Relaxed structures: CdMgZn2Se2Te2

One point defect at a time was put into CdMgZn2Se2Te2: Zn vacancy; Mg-on-Zn antisite. The perfect cell has 32 atoms. Its lattice was held, and the atoms relaxed.

A neutral Zn vacancy in CdMgZn2Se2Te2 (Cmm2), 32-atom cell, spin-polarized, relaxed in PBE (VASP):
{"group": "C2", "cell": {"a": 17.228, "b": 12.372, "c": 12.251, "beta": 134.68}, "sites": [["Cd", "4c", 0.0058, 0.5123, 0.2581], ["Cd", "4c", 0.007, 0.0013, 0.7517], ["Mg", "4c", 0.2455, 0.0121, 0.751], ["Mg", "4c", 0.2494, 0.0195, 0.2535], ["Se", "4c", 0.1222, 0.1306, 0.5016], ["Se", "4c", 0.1257, 0.1332, 0.0003], ["Se", "4c", 0.127, 0.6328, 0.0022], ["Se", "4c", 0.132, 0.6369, 0.5039], ["Te", "4c", 0.1177, 0.8533, 0.727], ["Te", "4c", 0.1279, 0.8649, 0.2509], ["Te", "4c", 0.129, 0.3695, 0.7521], ["Te", "4c", 0.1294, 0.3654, 0.2512], ["Zn", "2a", 0, 0.2426, 0], ["Zn", "2a", 0, 0.7418, 0], ["Zn", "2b", 0, 0.244, 0.5], ["Zn", "4c", 0.2458, 0.7468, 0.9916], ["Zn", "4c", 0.2469, 0.2362, 0.4998]]}

A neutral Mg-on-Zn antisite in CdMgZn2Se2Te2 (Cmm2), 32-atom cell, relaxed in PBE (VASP):
32
Lattice="0 8.6138 -6.1859 0 8.6138 6.1859 8.7109 0 6.1859" pbc="T T T"
Zn 2.183 6.419 -2.993
Mg 2.178 10.767 -2.929
Se 2.208 8.523 -1.59
Mg 4.374 8.585 -0.166
Te 8.651 10.836 1.618
Te 8.71 6.413 1.678
Te 4.357 6.508 1.678
Te 4.339 10.702 1.653
Te 0.016 10.832 1.653
Te 4.358 15.142 1.67
Zn 6.556 2.15 3.175
Zn 2.173 6.502 3.193
Zn 6.533 6.46 3.194
Zn 2.178 10.767 3.19
Zn 6.51 10.77 3.175
Zn 6.533 15.074 3.191
Se 6.547 4.305 4.533
Se 6.519 8.615 4.533
Se 6.555 12.922 4.536
Se 2.148 4.398 4.596
Se 2.199 8.632 4.551
Se 2.156 12.903 4.551
Mg 8.696 4.317 5.987
Mg 4.37 8.604 5.987
Mg 8.692 12.949 6.02
Cd 4.37 4.32 6.128
Cd 8.696 8.601 6.128
Cd 4.364 12.927 6.104
Te 4.415 10.698 7.804
Te 8.708 6.392 7.856
Se 6.511 8.612 10.722
Cd 8.702 8.608 12.29
